Relaxed structures: MgZnO2

One point defect at a time was put into strained MgZnO2: O vacancy (next to 3 Mg and 1 Zn); O vacancy (next to 1 Mg and 3 Zn); Mg vacancy. The perfect cell has 32 atoms. Its lattice was held, and the atoms relaxed.

A neutral O vacancy (next to 3 Mg and 1 Zn) in MgZnO2 (Cm), under -2% of biaxial strain in the (10-10) plane, 32-atom cell, relaxed in PBE (VASP):
31
Lattice="0 5.1009 -5.8291 0 5.1061 5.8337 6.4678 5.1035 0.0023" pbc="T T T"
Mg 0 5.093 -3.929
O 3.225 8.266 -3.902
O 1.602 5.673 -2.925
Zn 1.593 7.681 -2.904
Zn 4.848 7.684 -2.89
O 4.866 10.777 -2.923
O 1.612 3.225 -0.99
Mg 4.87 5.098 -0.957
Mg 1.645 5.208 -1.013
O 1.582 8.208 -0.975
O 4.856 8.328 -0.988
Mg 1.598 10.202 -0.954
Mg 4.822 10.311 -1.011
O 0 0.596 0.02
Zn 0 2.586 0.01
Zn 3.231 2.58 0.015
O 3.249 5.674 0.023
Zn 0 7.306 0.014
Zn 3.237 7.683 0.017
O 3.219 10.777 0.025
O 0 3.24 1.899
Mg 3.229 5.157 1.934
O 0 8.204 1.888
O 3.243 8.269 1.929
Mg 3.239 10.261 1.937
Mg 0 5.22 1.986
Zn 1.62 7.687 2.942
Zn 4.875 7.684 2.927
O 1.633 5.678 2.976
O 4.835 10.782 2.978
O 4.886 8.211 4.857

A neutral O vacancy (next to 1 Mg and 3 Zn) in MgZnO2 (Cm), under -2% of biaxial strain in the (10-10) plane, 32-atom cell, relaxed in PBE (VASP):
31
Lattice="0 5.1009 -5.8291 0 5.1061 5.8337 6.4678 5.1035 0.0023" pbc="T T T"
Mg 0 5.806 -3.891
O 3.328 8.23 -3.896
Zn 5.115 7.641 -3.078
O 1.646 5.719 -2.871
O 4.822 10.822 -2.869
Zn 1.751 7.733 -2.793
O 1.642 3.133 -1.107
O 4.826 8.237 -1.104
Mg 1.623 5.133 -0.992
Mg 4.863 5.133 -0.97
Mg 1.605 10.237 -0.968
Mg 4.845 10.237 -0.99
O 1.558 8.239 -0.888
Zn 0 2.625 -0.133
O 0 0.61 -0.001
Zn 3.218 2.548 0.008
O 0 5.584 0.046
O 3.24 5.648 0.024
Zn 3.25 7.651 0.01
O 3.227 10.752 0.026
Zn 0 7.637 0.303
O 0 2.934 1.921
Mg 0 4.981 1.936
Mg 3.253 5.133 1.936
O 3.14 8.233 1.936
Mg 3.215 10.236 1.938
Zn 1.353 7.643 2.753
O 1.6 5.58 2.925
O 4.868 10.683 2.928
Zn 4.717 7.736 3.039
O 4.91 8.242 4.943

A neutral Mg vacancy in MgZnO2 (Cm), under -2% of biaxial strain in the (10-10) plane, 32-atom cell, spin-polarized, relaxed in PBE (VASP):
31
Lattice="0 5.1009 -5.8291 0 5.1061 5.8337 6.4678 5.1035 0.0023" pbc="T T T"
O 3.222 8.244 -3.91
Zn 1.567 7.626 -2.933
Zn 4.832 7.683 -2.873
O 1.746 5.728 -2.789
O 4.722 10.831 -2.787
O 1.617 3.147 -0.967
Mg 1.593 5.135 -0.951
Mg 4.808 5.14 -1.007
O 1.615 8.257 -1.009
O 4.851 8.25 -0.965
Mg 1.66 10.244 -1.004
Mg 4.875 10.238 -0.949
O 0 0.635 -0.22
O 0 5.693 0.03
O 3.221 5.662 0.026
Zn 3.217 7.648 0.013
Zn 0 7.715 0.016
O 3.247 10.765 0.028
Zn 3.251 12.751 0.016
Zn 0 2.516 0.078
O 0 3.252 1.922
Mg 3.269 5.131 1.912
O 0 7.999 1.941
O 3.245 8.247 1.921
Mg 3.199 10.234 1.914
Mg 0 5.272 1.953
O 1.664 5.679 2.927
Zn 4.901 7.629 2.898
O 4.804 10.782 2.929
Zn 1.635 7.685 2.958
O 4.853 8.26 4.823
